Crystal record: KNaZn2P2 (P4mm)

KNaZn2P2 was modelled from RbNaMg2P2 (P4mm) by replacing Mg by Zn, then replacing Rb by K.

The geometry is from HSE06 (our DFT code, 420 eV cutoff) under symmetry constraints. Values from r2SCAN (our DFT code) and the machine-learned potential PET-OMat-S follow a separate relaxation.

Computing times, on virtual CPUs of a shared AMD EPYC server
Method | k-points | One run
HSE06 (our DFT code) | 7×7×4 | 55 s on 2 CPUs
r2SCAN (our DFT code) | 7×7×4 | 38 s on 1 CPU
r2SCAN+D3(BJ) (GPAW) | 7×7×4 | not given
B3PW91 (VASP) | 4×4×2 | not given
PET-OMat-S | n/a | under 1 s on 1 CPU
One run is the wall time to compute the 6-atom cell from scratch, at fixed geometry with those k-points, plus any analysis of its bands, orbitals and charges, which differs between methods. Semilocal runs correct the energies, forces and stresses of B3PW91 (VASP) for a coarse k-mesh, and a single run's time leaves them out.

The formation energy's elemental references include orthorhombic P.

The crystal is tetragonal (P4mm). Its primitive cell in extended XYZ format, in Å:
6
Lattice="4.112 0 0 0 4.112 0 0 0 7.6202" pbc="T T T"
Na 2.056 2.056 2.43
Zn 2.056 0 4.761
Zn 0 2.056 4.761
P 0 0 3.274
P 2.056 2.056 6.153
K 0 0 7.553

At 0 K, HSE06 finds no imaginary vibration at the zone centre.

Property | Method and value
Band gap (eV) | HSE06 gives 1.50, r2SCAN gives 1.02
Formation energy (eV/atom) | HSE06 gives −0.476, r2SCAN gives −0.517, PET-OMat-S gives −0.408
Volume per atom (Å³) | HSE06 gives 21.47, r2SCAN gives 21.13, PET-OMat-S gives 21.79
Bulk modulus (GPa) | PET-OMat-S gives 24
Harmonic-mean electron mass (m_e) | r2SCAN gives 0.255
Shear modulus (GPa) | PET-OMat-S gives 17

In HSE06 the gap is nearly direct. LDA in the program VASP disagrees on the band gap, giving 0.59 eV. The hybrid B3PW91 in the program VASP disagrees on the band gap, giving 1.92 eV. mBEEF in the program VASP has no result, as its relaxation didn't settle in 14 steps.